Relaxed structures: BeSiAs2

One point defect at a time was put into BeSiAs2: Si vacancy; Si-on-Be antisite; As vacancy. The perfect cell has 32 atoms. Its lattice was held, and the atoms relaxed.

A neutral Si vacancy in BeSiAs2 (I-42d), 32-atom cell, relaxed in r2SCAN (VASP) (doubtful: the cell, or its vacuum, may be too small for this result):
{"group": "I-4", "cell": {"a": 7.549, "c": 21.304}, "sites": [["As", "8g", 0.0056, 0.7434, 0.0668], ["As", "8g", 0.0082, 0.1712, 0.3211], ["As", "8g", 0.0097, 0.2508, 0.8156], ["As", "8g", 0.0111, 0.7298, 0.5545], ["Be", "4e", 0, 0, 0.2364], ["Be", "4f", 0, 0.5, 0.009], ["Be", "8g", 0.2362, 0.7477, 0.6218], ["Si", "2a", 0, 0, 0], ["Si", "2b", 0, 0, 0.5], ["Si", "2d", 0, 0.5, 0.75], ["Si", "8g", 0.2321, 0.2536, 0.6223]]}

A neutral Si vacancy in BeSiAs2 (I-42d), 32-atom cell, relaxed in PBEsol (GPAW) (doubtful: the cell, or its vacuum, may be too small for this result):
{"group": "I-4", "cell": {"a": 7.534, "c": 21.289}, "sites": [["As", "8g", 0.0071, 0.7429, 0.067], ["As", "8g", 0.0095, 0.1705, 0.3215], ["As", "8g", 0.0115, 0.2498, 0.8157], ["As", "8g", 0.0126, 0.728, 0.5543], ["Be", "4e", 0, 0, 0.2366], ["Be", "4f", 0, 0.5, 0.0096], ["Be", "8g", 0.2361, 0.7477, 0.6217], ["Si", "2a", 0, 0, 0], ["Si", "2b", 0, 0, 0.5], ["Si", "2d", 0, 0.5, 0.75], ["Si", "8g", 0.2319, 0.2541, 0.6222]]}

A neutral Si-on-Be antisite in BeSiAs2 (I-42d), 32-atom cell, relaxed in r2SCAN (VASP):
{"group": "I-4", "cell": {"a": 7.549, "c": 21.304}, "sites": [["As", "8g", 0.0089, 0.74, 0.3125], ["As", "8g", 0.009, 0.7411, 0.8123], ["As", "8g", 0.0096, 0.2393, 0.5626], ["As", "8g", 0.0111, 0.2549, 0.0648], ["Be", "2b", 0, 0, 0.5], ["Be", "2c", 0, 0.5, 0.25], ["Be", "2d", 0, 0.5, 0.75], ["Be", "8g", 0.2451, 0.2507, 0.6262], ["Si", "2a", 0, 0, 0], ["Si", "4e", 0, 0, 0.2501], ["Si", "4f", 0, 0.5, 0.5026], ["Si", "8g", 0.2462, 0.7494, 0.6257]]}

A neutral Si-on-Be antisite in BeSiAs2 (I-42d), 32-atom cell, relaxed in PBEsol (GPAW):
{"group": "I-4", "cell": {"a": 7.534, "c": 21.289}, "sites": [["As", "8g", 0.0105, 0.739, 0.8121], ["As", "8g", 0.0107, 0.7386, 0.3123], ["As", "8g", 0.0114, 0.2371, 0.5626], ["As", "8g", 0.0123, 0.2554, 0.0657], ["Be", "2b", 0, 0, 0.5], ["Be", "2c", 0, 0.5, 0.25], ["Be", "2d", 0, 0.5, 0.75], ["Be", "8g", 0.2447, 0.2507, 0.6263], ["Si", "2a", 0, 0, 0], ["Si", "4e", 0, 0, 0.2499], ["Si", "4f", 0, 0.5, 0.5031], ["Si", "8g", 0.2452, 0.7497, 0.6261]]}

A neutral As vacancy in BeSiAs2 (I-42d), 32-atom cell, spin-polarized, relaxed in r2SCAN (VASP):
{"group": "C2", "cell": {"a": 10.676, "b": 10.676, "c": 11.914, "beta": 116.62}, "sites": [["As", "2a", 0, 0.9291, 0], ["As", "2b", 0, 0.1822, 0.5], ["As", "2b", 0, 0.6818, 0.5], ["As", "4c", 0.1157, 0.6886, 0.2468], ["As", "4c", 0.1162, 0.4409, 0.7494], ["As", "4c", 0.1208, 0.1885, 0.2504], ["As", "4c", 0.123, 0.9436, 0.7541], ["As", "4c", 0.2438, 0.6946, 0.9987], ["As", "4c", 0.249, 0.9483, 0.4996], ["Be", "4c", 0.0599, 0.0644, 0.3741], ["Be", "4c", 0.0625, 0.8161, 0.8715], ["Be", "4c", 0.0645, 0.5669, 0.375], ["Be", "4c", 0.075, 0.2908, 0.856], ["Si", "4c", 0.1628, 0.5525, 0.1104], ["Si", "4c", 0.1855, 0.8174, 0.6256], ["Si", "4c", 0.1863, 0.0636, 0.1219], ["Si", "4c", 0.1897, 0.3134, 0.6257]]}

A neutral As vacancy in BeSiAs2 (I-42d), 32-atom cell, spin-polarized, relaxed in PBEsol (GPAW):
{"group": "C2", "cell": {"a": 10.655, "b": 10.655, "c": 11.903, "beta": 116.59}, "sites": [["As", "2a", 0, 0.9274, 0], ["As", "2b", 0, 0.1806, 0.5], ["As", "2b", 0, 0.6804, 0.5], ["As", "4c", 0.1144, 0.4414, 0.7492], ["As", "4c", 0.1144, 0.6875, 0.2458], ["As", "4c", 0.1197, 0.1888, 0.2503], ["As", "4c", 0.1231, 0.9443, 0.7552], ["As", "4c", 0.2425, 0.6953, 0.9986], ["As", "4c", 0.2482, 0.9493, 0.4985], ["Be", "4c", 0.0592, 0.0649, 0.3733], ["Be", "4c", 0.0622, 0.8161, 0.8712], ["Be", "4c", 0.0651, 0.5669, 0.3755], ["Be", "4c", 0.0745, 0.2933, 0.8585], ["Si", "4c", 0.1592, 0.5499, 0.1073], ["Si", "4c", 0.1851, 0.8177, 0.6256], ["Si", "4c", 0.1865, 0.0637, 0.1218], ["Si", "4c", 0.1898, 0.3128, 0.6266]]}
